Trigonal GaVSi2 from first principles

GaVSi2 was derived from InVGe2 (R3m; itself made from SiGe by substitution) by replacing In by Ga, then replacing Ge by Si.

The geometry is from rev-vdW-DF2 (VASP, 500 eV cutoff) under symmetry constraints.

Computing times, on virtual CPUs of a shared server
Method | k-points | One run
rev-vdW-DF2 (VASP) | 15×15×15 | 3.1 min on 1 CPU
One run is the wall time to compute the 4-atom cell from scratch, at fixed geometry with those k-points, plus any analysis of its bands, orbitals and charges, which differs between methods.

The cell's proportions changed by 27% as it relaxed. A machine-learned potential finds that this structure, once disturbed, distorts and gains at least 196 meV per atom. The density of states is a broadened average over interpolated bands, and can be 20% or more from the value at the Fermi level itself. The Fermi velocity is from interpolated bands, which at times puts it 10 to 20% too low.

data_GaVSi2
_symmetry_space_group_name_H-M 'R3m'
_symmetry_Int_Tables_number 160
_cell_length_a 2.954
_cell_length_b 2.954
_cell_length_c 23.577
_cell_angle_alpha 90
_cell_angle_beta 90
_cell_angle_gamma 120
loop_
_atom_site_label
_atom_site_fract_x
_atom_site_fract_y
_atom_site_fract_z
V1 0 0 0.5581
Si1 0 0 0.4015
Si2 0 0 0.8136
Ga1 0 0 0.9768

Formation energy (eV/atom): rev-vdW-DF2 gives 0.218
Volume per atom (Å³): rev-vdW-DF2 gives 14.85
Density of states at E_F (states/eV per atom): rev-vdW-DF2 gives 0.87
Mean Fermi velocity (10⁵ m/s): rev-vdW-DF2 gives 4.2

It has no band gap in rev-vdW-DF2, and the states at the Fermi level are mainly V d.

In rev-vdW-DF2 it is unstable against its elements.